Relaxed structures: PdNi2AuIn2

In PdNi2AuIn2, every Pd atom was replaced by Cu or Sn. Each began in the structure of PdNi2AuIn2, and the atoms and the lattice relaxed within its symmetry.

CuNi2AuIn2 (Cmmm), relaxed in PBEsol (VASP):
{"group": "Cmmm", "cell": {"a": 5.65, "b": 8.351, "c": 4.286}, "sites": [["Au", "2b", 0, 0.5, 0], ["Cu", "2a", 0, 0, 0], ["In", "4j", 0, 0.2172, 0.5], ["Ni", "4e", 0.25, 0.25, 0]]}

SnNi2AuIn2 (Cmmm), relaxed in PBEsol (VASP):
{"group": "Cmmm", "cell": {"a": 5.668, "b": 8.809, "c": 4.429}, "sites": [["Au", "2b", 0, 0.5, 0], ["In", "4j", 0, 0.3005, 0.5], ["Ni", "4e", 0.25, 0.25, 0], ["Sn", "2a", 0, 0, 0]]}

CuNi2AuIn2 (Cmmm), held on the lattice of PdNi2AuIn2, relaxed in r2SCAN (VASP):
{"group": "Cmmm", "cell": {"a": 5.492, "b": 8.896, "c": 4.359}, "sites": [["Au", "2b", 0, 0.5, 0], ["Cu", "2a", 0, 0, 0], ["In", "4j", 0, 0.1903, 0.5], ["Ni", "4e", 0.25, 0.25, 0]]}

CuNi2AuIn2 (Cmmm), held on the lattice of PdNi2AuIn2, relaxed in PBEsol (VASP):
{"group": "Cmmm", "cell": {"a": 5.412, "b": 8.864, "c": 4.347}, "sites": [["Au", "2b", 0, 0.5, 0], ["Cu", "2a", 0, 0, 0], ["In", "4j", 0, 0.1864, 0.5], ["Ni", "4e", 0.25, 0.25, 0]]}
